Relaxed structures: Ti8C5

In Ti8C5, one Ti atom in 16 (3-fold site) was replaced by Rh or Ir. All runs used one cell of 26 atoms, in which the atoms and the lattice relaxed.

Rh substituting for Ti (3-fold site) in Ti8C5 (R-3m), 1 in 16, relaxed in r2SCAN:
{"group": "R3m", "cell": {"a": 6.1, "c": 29.529}, "sites": [["C", "3a", 0, 0, 0.0007], ["C", "3a", 0, 0, 0.2499], ["C", "3a", 0, 0, 0.4992], ["C", "3a", 0, 0, 0.7492], ["C", "9b", 0.0014, 0.5007, 0.2497], ["C", "9b", 0.1681, 0.3361, 0.0836], ["Rh", "3a", 0, 0, 0.1239], ["Ti", "3a", 0, 0, 0.3783], ["Ti", "3a", 0, 0, 0.6217], ["Ti", "3a", 0, 0, 0.8787], ["Ti", "9b", 0.0053, 0.5026, 0.1236], ["Ti", "9b", 0.0079, 0.5039, 0.6225], ["Ti", "9b", 0.1694, 0.3388, 0.2092], ["Ti", "9b", 0.172, 0.3441, 0.7109]]}

Rh substituting for Ti (3-fold site) in Ti8C5 (R-3m), 1 in 16, relaxed in PBEsol:
{"group": "R3m", "cell": {"a": 6.055, "c": 29.282}, "sites": [["C", "3a", 0, 0, 0.0006], ["C", "3a", 0, 0, 0.25], ["C", "3a", 0, 0, 0.4993], ["C", "3a", 0, 0, 0.7493], ["C", "9b", 0.0014, 0.5007, 0.2496], ["C", "9b", 0.1679, 0.3358, 0.0837], ["Rh", "3a", 0, 0, 0.1234], ["Ti", "3a", 0, 0, 0.3781], ["Ti", "3a", 0, 0, 0.6221], ["Ti", "3a", 0, 0, 0.8784], ["Ti", "9b", 0.0048, 0.5024, 0.1238], ["Ti", "9b", 0.0077, 0.5039, 0.6226], ["Ti", "9b", 0.1692, 0.3384, 0.2091], ["Ti", "9b", 0.1716, 0.3433, 0.7108]]}

Rh substituting for Ti (3-fold site) in Ti8C5 (R-3m), 1 in 16, relaxed in r2SCAN+SOC:
{"group": "R3m", "cell": {"a": 6.1, "c": 29.531}, "sites": [["C", "3a", 0, 0, 0.2507], ["C", "3a", 0, 0, 0.5008], ["C", "3a", 0, 0, 0.7501], ["C", "3a", 0, 0, 0.9993], ["C", "9b", 0.0029, 0.5015, 0.2498], ["C", "9b", 0.1674, 0.3348, 0.0837], ["Rh", "3a", 0, 0, 0.8762], ["Ti", "3a", 0, 0, 0.1212], ["Ti", "3a", 0, 0, 0.3783], ["Ti", "3a", 0, 0, 0.6218], ["Ti", "9b", 0.0053, 0.5027, 0.1241], ["Ti", "9b", 0.0107, 0.5054, 0.6224], ["Ti", "9b", 0.1694, 0.3389, 0.2096], ["Ti", "9b", 0.1706, 0.3411, 0.7108]]}

Ir substituting for Ti (3-fold site) in Ti8C5 (R-3m), 1 in 16, relaxed in r2SCAN:
{"group": "R3m", "cell": {"a": 6.093, "c": 29.496}, "sites": [["C", "3a", 0, 0, 0.2508], ["C", "3a", 0, 0, 0.5008], ["C", "3a", 0, 0, 0.7497], ["C", "3a", 0, 0, 0.9994], ["C", "9b", 0.0011, 0.5006, 0.2495], ["C", "9b", 0.1673, 0.3345, 0.0839], ["Ir", "3a", 0, 0, 0.8754], ["Ti", "3a", 0, 0, 0.1214], ["Ti", "3a", 0, 0, 0.3786], ["Ti", "3a", 0, 0, 0.6212], ["Ti", "9b", 0.0038, 0.5019, 0.1246], ["Ti", "9b", 0.0101, 0.505, 0.6226], ["Ti", "9b", 0.1687, 0.3375, 0.2093], ["Ti", "9b", 0.1706, 0.3412, 0.7109]]}

Ir substituting for Ti (3-fold site) in Ti8C5 (R-3m), 1 in 16, relaxed in PBEsol:
{"group": "R3m", "cell": {"a": 6.049, "c": 29.252}, "sites": [["C", "3a", 0, 0, 0.2507], ["C", "3a", 0, 0, 0.5007], ["C", "3a", 0, 0, 0.7497], ["C", "3a", 0, 0, 0.9995], ["C", "9b", 0.0012, 0.5006, 0.2494], ["C", "9b", 0.1673, 0.3345, 0.0839], ["Ir", "3a", 0, 0, 0.8758], ["Ti", "3a", 0, 0, 0.1218], ["Ti", "3a", 0, 0, 0.3782], ["Ti", "3a", 0, 0, 0.6214], ["Ti", "9b", 0.0036, 0.5018, 0.1246], ["Ti", "9b", 0.0094, 0.5047, 0.6227], ["Ti", "9b", 0.1686, 0.3372, 0.2092], ["Ti", "9b", 0.1705, 0.3411, 0.7108]]}

Ir substituting for Ti (3-fold site) in Ti8C5 (R-3m), 1 in 16, relaxed in r2SCAN+SOC:
{"group": "R3m", "cell": {"a": 6.093, "c": 29.498}, "sites": [["C", "3a", 0, 0, 0.0006], ["C", "3a", 0, 0, 0.2502], ["C", "3a", 0, 0, 0.4992], ["C", "3a", 0, 0, 0.7492], ["C", "9b", 0.0012, 0.5006, 0.2495], ["C", "9b", 0.1673, 0.3346, 0.0837], ["Ir", "3a", 0, 0, 0.1245], ["Ti", "3a", 0, 0, 0.3788], ["Ti", "3a", 0, 0, 0.6214], ["Ti", "3a", 0, 0, 0.8786], ["Ti", "9b", 0.0044, 0.5022, 0.124], ["Ti", "9b", 0.0078, 0.5039, 0.6224], ["Ti", "9b", 0.1686, 0.3372, 0.2087], ["Ti", "9b", 0.1717, 0.3434, 0.7108]]}
